Trigonal ZnPO3 from first principles

ZnPO3 was derived from CdPO3 (R3; itself made from CdBiO3 by substitution) by replacing Cd by Zn.

We optimised the atoms and lattice with plane-wave PBE+D3(BJ) in Quantum ESPRESSO, keeping the symmetry. We then ran the hybrid HSE06 (our DFT code) on the result. For comparison we relaxed it with the machine-learned potential MACE-MPA-0+D3(BJ).

Computing times, on virtual CPUs of a shared Intel Xeon (Granite Rapids) server
Method | k-points | One run
PBE+D3(BJ) (Quantum ESPRESSO) | 5×5×5 | not given
r2SCAN+D3(BJ)-ATM (our DFT code) | 5×5×5 | 37 s on 1 CPU
HSE06 (our DFT code) | 3×3×3 | 74 s on 1 CPU
MACE-MPA-0+D3(BJ) | n/a | under 1 s on 1 CPU
One run is the wall time to compute the 10-atom cell from scratch, at fixed geometry with those k-points, plus any analysis of its bands, orbitals and charges, which differs between methods.

A machine-learned potential finds that this structure, once disturbed, distorts and gains at least 248 meV per atom. The formation energy's elemental references include orthorhombic P.

Band gap (eV): PBE+D3(BJ) gives 1.91, HSE06 gives 3.03
Formation energy (eV/atom): PBE+D3(BJ) gives −1.501, MACE-MPA-0+D3(BJ) gives −1.669
Volume per atom (Å³): PBE+D3(BJ) gives 14.49, MACE-MPA-0+D3(BJ) gives 14.92
Harmonic-mean electron mass (m_e): PBE+D3(BJ) gives 1.543

In PBE+D3(BJ) the gap is indirect; the valence edge is mainly O p and P p; the conduction edge is mainly P s, Zn s and O p. Local-orbital LDA in the program SIESTA disagrees on the volume per atom, giving 12.64 Å³.

At 0 K, MACE-MPA-0+D3(BJ) finds it unstable, with imaginary vibration at the zone centre (down to 47i cm⁻¹).

The crystal is trigonal (R3). Its primitive cell in fractional coordinates:
a, b, c = 6.598, 6.598, 6.598 Å; α, β, γ = 47.9°, 47.9°, 47.9°
O 0.5504 0.0798 0.6651
O 0.6651 0.5504 0.0798
O 0.0798 0.6651 0.5504
O 0.9842 0.2967 0.5074
O 0.2967 0.5074 0.9842
O 0.5074 0.9842 0.2967
P 0.214 0.214 0.214
P 0.7655 0.7655 0.7655
Zn 0.3608 0.3608 0.3608
Zn 0.577 0.577 0.577